Relaxed structures: MgZn5S6

In MgZn5S6, every Zn atom was replaced by Cu, Cd or Hg. Each began in the structure of MgZn5S6, and the atoms and the lattice relaxed within its symmetry.

MgCd5S6 (Cm), relaxed in PBE:
{"group": "Cm", "cell": {"a": 15.362, "b": 4.173, "c": 9.902, "beta": 105.15}, "sites": [["Cd", "2a", 0.0552, 0, 0.6082], ["Cd", "2a", 0.1102, 0, 0.2243], ["Cd", "2a", 0.2237, 0.5, 0.9457], ["Cd", "2a", 0.2789, 0.5, 0.5519], ["Cd", "2a", 0.4439, 0, 0.8903], ["Mg", "2a", 0.39, 0, 0.2779], ["S", "2a", 0.0969, 0.5, 0.0709], ["S", "2a", 0.1534, 0.5, 0.6799], ["S", "2a", 0.2668, 0, 0.3981], ["S", "2a", 0.321, 0, 0.0224], ["S", "2a", 0.4303, 0.5, 0.737], ["S", "2a", 0.4798, 0.5, 0.3435]]}
